Relaxed structures: PbSn4Se5

The amount of Ga in PbSn4Se5 was varied, by putting it in place of one Sn atom (site 1 of 2) in cells of 20 and 10 atoms. In each cell the atoms and the lattice relaxed.

Ga substituting for Sn (site 1 of 2) in PbSn4Se5 (I4/mmm), 12.5% Ga, relaxed in PBEsol (VASP):
20
Lattice="-4.2092 4.2092 0 -4.2092 -4.2092 0 2.1046 2.1046 14.8336" pbc="T T T"
Se -2.105 2.105 0.026
Sn -2.105 -2.105 2.92
Se -4.209 0 3.019
Se 0 0 3.033
Sn -2.105 2.105 2.99
Se -2.105 -2.105 5.923
Sn -4.209 0 5.934
Se -2.105 2.105 5.936
Sn 0 0 6.003
Sn -2.105 -2.105 8.927
Se -4.209 0 8.913
Sn -2.105 2.105 8.945
Se 0 0 8.954
Se -2.105 -2.105 11.8
Sn -4.209 0 11.848
Ga 0 0 11.832
Se -2.105 2.105 11.797
Pb -2.105 -2.105 14.785
Se 0 0 14.817
Pb -2.105 2.105 14.767

Ga substituting for Sn (site 1 of 2) in PbSn4Se5 (I4/mmm), 25% Ga, relaxed in PBEsol (VASP):
10
Lattice="0 -4.1682 0 -4.1682 0 0 2.0841 -2.0841 -14.7993" pbc="T T T"
Sn 0 -4.168 -11.865
Se -2.084 -2.084 -11.798
Se 0 -4.168 -8.895
Sn -2.084 -2.084 -8.824
Se -2.084 -2.084 -5.862
Sn 0 -4.168 -5.815
Se 0 -4.168 -3.02
Ga -2.084 -2.084 -2.949
Pb 0 -4.168 -0.058
Se -2.084 -2.084 -0.112
